Relaxed structures: LiTaF6

In LiTaF6, every Li atom was replaced by Na or K. Each began in the structure of LiTaF6, and the atoms and the lattice relaxed within its symmetry.

LiTaF6 (Fm-3m), relaxed in HSE06 (VASP):
{"group": "Fm-3m", "cell": {"a": 7.868}, "sites": [["F", "24e", 0, 0, 0.2579], ["Li", "4a", 0, 0, 0], ["Ta", "4b", 0, 0, 0.5]]}

LiTaF6 (Fm-3m), relaxed in PBEsol (VASP):
{"group": "Fm-3m", "cell": {"a": 7.851}, "sites": [["F", "24e", 0, 0, 0.2567], ["Li", "4a", 0, 0, 0], ["Ta", "4b", 0, 0, 0.5]]}

LiTaF6 (Fm-3m), relaxed in r2SCAN (VASP):
{"group": "Fm-3m", "cell": {"a": 7.797}, "sites": [["F", "24e", 0, 0, 0.255], ["Li", "4a", 0, 0, 0], ["Ta", "4b", 0, 0, 0.5]]}

LiTaF6 (Fm-3m), relaxed in LDA (Quantum ESPRESSO):
{"group": "Fm-3m", "cell": {"a": 7.67}, "sites": [["F", "24e", 0, 0, 0.2528], ["Li", "4a", 0, 0, 0], ["Ta", "4b", 0, 0, 0.5]]}

LiTaF6 (Fm-3m), relaxed in MS2 (GPAW):
{"group": "Fm-3m", "cell": {"a": 7.881}, "sites": [["F", "24e", 0, 0, 0.2576], ["Li", "4a", 0, 0, 0], ["Ta", "4b", 0, 0, 0.5]]}

LiTaF6 (Fm-3m), relaxed in MS-B86bl (VASP):
{"group": "Fm-3m", "cell": {"a": 8.026}, "sites": [["F", "24e", 0, 0, 0.2609], ["Li", "4a", 0, 0, 0], ["Ta", "4b", 0, 0, 0.5]]}

NaTaF6 (Fm-3m), relaxed in LDA (Quantum ESPRESSO):
{"group": "Fm-3m", "cell": {"a": 8.219}, "sites": [["F", "24e", 0, 0, 0.2692], ["Na", "4a", 0, 0, 0], ["Ta", "4b", 0, 0, 0.5]]}

NaTaF6 (Fm-3m), relaxed in MS2 (GPAW):
{"group": "Fm-3m", "cell": {"a": 8.424}, "sites": [["F", "24e", 0, 0, 0.2732], ["Na", "4a", 0, 0, 0], ["Ta", "4b", 0, 0, 0.5]]}

NaTaF6 (Fm-3m), relaxed in MS-B86bl (VASP):
{"group": "Fm-3m", "cell": {"a": 8.586}, "sites": [["F", "24e", 0, 0, 0.2763], ["Na", "4a", 0, 0, 0], ["Ta", "4b", 0, 0, 0.5]]}

KTaF6 (Fm-3m), relaxed in HSE06 (VASP):
{"group": "Fm-3m", "cell": {"a": 9.141}, "sites": [["F", "24e", 0, 0, 0.2914], ["K", "4a", 0, 0, 0], ["Ta", "4b", 0, 0, 0.5]]}

KTaF6 (Fm-3m), relaxed in PBEsol (VASP):
{"group": "Fm-3m", "cell": {"a": 9.084}, "sites": [["F", "24e", 0, 0, 0.2895], ["K", "4a", 0, 0, 0], ["Ta", "4b", 0, 0, 0.5]]}

KTaF6 (Fm-3m), relaxed in r2SCAN (VASP):
{"group": "Fm-3m", "cell": {"a": 9.076}, "sites": [["F", "24e", 0, 0, 0.2893], ["K", "4a", 0, 0, 0], ["Ta", "4b", 0, 0, 0.5]]}

KTaF6 (Fm-3m), relaxed in LDA (Quantum ESPRESSO):
{"group": "Fm-3m", "cell": {"a": 8.873}, "sites": [["F", "24e", 0, 0, 0.2861], ["K", "4a", 0, 0, 0], ["Ta", "4b", 0, 0, 0.5]]}

KTaF6 (Fm-3m), relaxed in MS2 (GPAW):
{"group": "Fm-3m", "cell": {"a": 9.127}, "sites": [["F", "24e", 0, 0, 0.2906], ["K", "4a", 0, 0, 0], ["Ta", "4b", 0, 0, 0.5]]}

KTaF6 (Fm-3m), relaxed in MS-B86bl (VASP):
{"group": "Fm-3m", "cell": {"a": 9.357}, "sites": [["F", "24e", 0, 0, 0.2947], ["K", "4a", 0, 0, 0], ["Ta", "4b", 0, 0, 0.5]]}
